Relaxed structures: Si3N4

In Si3N4, one N atom in 16 (site 1 of 2) was replaced by C or O. All runs used one cell of 28 atoms, in which the atoms and the lattice relaxed.

C substituting for N (site 1 of 2) in Si3N4 (P63/m), 1 in 16, spin-polarized, relaxed in PBEsol:
28
Lattice="0 0 -5.8575 -7.6244 0.009 0 -3.82 6.6527 0" pbc="T T T"
Si -2.439 1.169 -4.904
Si -5.4 1.615 -4.904
N -8.649 2.202 -4.904
N -3.794 2.254 -4.904
Si -3.584 3.968 -4.904
N -5.186 4.672 -4.904
C -9.024 6.47 -4.904
N -2.418 0.203 -3.444
N -6.251 2.027 -3.43
Si -7.849 2.708 -3.434
N -7.62 4.426 -3.417
N -2.791 4.434 -3.427
Si -6.03 5.116 -3.438
Si -9.006 5.473 -3.405
Si -2.447 1.157 -1.975
Si -5.425 1.524 -1.975
N -8.662 2.192 -1.975
N -3.827 2.208 -1.975
Si -3.613 3.933 -1.975
N -5.183 4.682 -1.975
N -9.054 6.446 -1.975
N -2.418 0.203 -0.506
N -6.251 2.027 -0.52
Si -7.849 2.708 -0.516
N -7.62 4.426 -0.533
N -2.791 4.434 -0.523
Si -6.03 5.116 -0.512
Si -9.006 5.473 -0.545

O substituting for N (site 1 of 2) in Si3N4 (P63/m), 1 in 16, relaxed in PBEsol:
28
Lattice="0 0 -5.8459 -7.6566 0.0007 0 -3.8289 6.6108 0" pbc="T T T"
Si -2.426 1.155 -4.894
Si -5.426 1.586 -4.894
N -8.679 2.183 -4.894
N -3.817 2.202 -4.894
Si -3.61 3.93 -4.894
N -5.213 4.617 -4.894
O -9.081 6.421 -4.894
N -2.42 0.198 -3.437
N -6.276 1.977 -3.436
Si -7.872 2.682 -3.423
N -7.651 4.404 -3.431
N -2.809 4.436 -3.435
Si -6.05 5.076 -3.433
Si -9.042 5.421 -3.367
Si -2.451 1.151 -1.971
Si -5.429 1.546 -1.971
N -8.696 2.175 -1.971
N -3.829 2.208 -1.971
Si -3.613 3.931 -1.971
N -5.208 4.634 -1.971
N -9.076 6.431 -1.971
Si -9.042 5.421 -0.575
N -2.42 0.198 -0.506
N -6.276 1.977 -0.506
Si -7.872 2.682 -0.519
N -7.651 4.404 -0.512
N -2.809 4.436 -0.507
Si -6.05 5.076 -0.509
